Computed properties of AgGaSn2 (P4/mmm)

AgGaSn2 was modelled from InGaSn2 (P4/mmm) by replacing In by Ag.

Method
Our DFT code relaxed the cell in r2SCAN, with our DFT code's soft PAW datasets, plane waves to 500 eV, Gaussian smearing of 0.1 eV. A copy was also relaxed with PBEsol (our DFT code).

Computing times, on virtual CPUs of a shared AMD EPYC server
Method | k-points | One run
r2SCAN (our DFT code) | 12×12×4 | 32 s on 1 CPU
PBEsol (our DFT code) | 12×12×4 | 24 s on 1 CPU
r2SCAN+D3(BJ) (VASP) | 12×12×4 | not given
HSE06 (our DFT code) | 10×10×3 | 56 s on 2 CPUs
HISS (our DFT code) | 10×10×3 | 50 s on 2 CPUs
One run is the wall time to compute the 4-atom cell from scratch, at fixed geometry with those k-points, plus any analysis of its bands, orbitals and charges, which differs between methods.

The plasma energy is the unscreened one, from the bands' slopes on the Fermi surface, which was sampled on a fine grid of its own, and not on the k-mesh. It is not the plasmon's energy, which is shifted by transitions between bands. Among metals that have been measured, Drude fits to optical data mostly come within 10% of such values for simple and noble metals. They are up to about 40% lower for transition metals and their compounds, and lower still for strongly correlated ones. The mean over directions is a root mean square. The product ρλ of resistivity and mean free path follows from the Fermi surface alone, which was sampled on a fine grid of its own, and not on the k-mesh. It assumes one mean free path λ for all electrons, and gives neither ρ nor λ by itself. The smaller it is, the less resistivity a thin film's or wire's surfaces add. As a guide to real films it is rough: among metals that have been measured, fits to resistivity against thickness match it for some, and are larger for most, at times tenfold. The mean over directions is a harmonic one, and can be far from the value in any one direction: here the values in the basal plane and along c differ by a factor of up to 1.8.

Properties
Property | r2SCAN | PBEsol
Formation energy (eV/atom) | 0.187 | 0.022
Volume per atom (Å³) | 22.40 | 21.67
Drude plasma energy (mean over directions), in eV | 8.37 | 8.12
Resistivity times mean free path, ρλ (mean over directions), in 10⁻¹⁶ Ω m² | 9.25 | 9.31

It has no band gap in r2SCAN, and the states at the Fermi level are mainly Sn p and Ga p. It has none in HSE06 or HISS either.

Stability
At 0 K, PBEsol finds an imaginary vibration in a supercell of 128 atoms, which may only come from too few k-points, though optPBE-vdW in the program VASP finds no imaginary vibration at the zone centre. In r2SCAN it is unstable against its elements.

Structure
data_AgGaSn2
_symmetry_space_group_name_H-M 'P4/mmm'
_symmetry_Int_Tables_number 123
_cell_length_a 3.27
_cell_length_b 3.27
_cell_length_c 8.377
_cell_angle_alpha 90
_cell_angle_beta 90
_cell_angle_gamma 90
loop_
_atom_site_label
_atom_site_fract_x
_atom_site_fract_y
_atom_site_fract_z
Ga1 0 0 0.5
Ag1 0 0 0
Sn1 0.5 0.5 0.2393